Relaxed structures: Cd2HgSeTe2

In Cd2HgSeTe2, every Cd atom was replaced by Mg or Zn. Each began in the structure of Cd2HgSeTe2, and the atoms and the lattice relaxed within its symmetry.

Cd2HgSeTe2 (I-4m2), relaxed in PBEsol (VASP):
{"group": "I-4m2", "cell": {"a": 4.516, "c": 18.989}, "sites": [["Cd", "4e", 0, 0, 0.3252], ["Hg", "2a", 0, 0, 0], ["Se", "2c", 0, 0.5, 0.25], ["Te", "4f", 0, 0.5, 0.5877]]}

Cd2HgSeTe2 (I-4m2), relaxed in PBE+D3 (CP2K):
{"group": "I-4m2", "cell": {"a": 4.558, "c": 19.109}, "sites": [["Cd", "4e", 0, 0, 0.3251], ["Hg", "2a", 0, 0, 0], ["Se", "2c", 0, 0.5, 0.25], ["Te", "4f", 0, 0.5, 0.5884]]}

Mg2HgSeTe2 (I-4m2), relaxed in PBEsol (VASP):
{"group": "I-4m2", "cell": {"a": 4.5, "c": 18.474}, "sites": [["Hg", "2a", 0, 0, 0], ["Mg", "4e", 0, 0, 0.322], ["Se", "2c", 0, 0.5, 0.25], ["Te", "4f", 0, 0.5, 0.5907]]}

Zn2HgSeTe2 (I-4m2), relaxed in PBE+D3 (CP2K):
{"group": "I-4m2", "cell": {"a": 4.33, "c": 18.436}, "sites": [["Hg", "2a", 0, 0, 0], ["Se", "2c", 0, 0.5, 0.25], ["Te", "4f", 0, 0.5, 0.5975], ["Zn", "4e", 0, 0, 0.3208]]}

Zn2HgSeTe2 (I-4m2), held on the lattice of Cd2HgSeTe2, relaxed in PBEsol (VASP):
{"group": "I-4m2", "cell": {"a": 4.516, "c": 18.989}, "sites": [["Hg", "2a", 0, 0, 0], ["Se", "2c", 0, 0.5, 0.25], ["Te", "4f", 0, 0.5, 0.5963], ["Zn", "4e", 0, 0, 0.322]]}
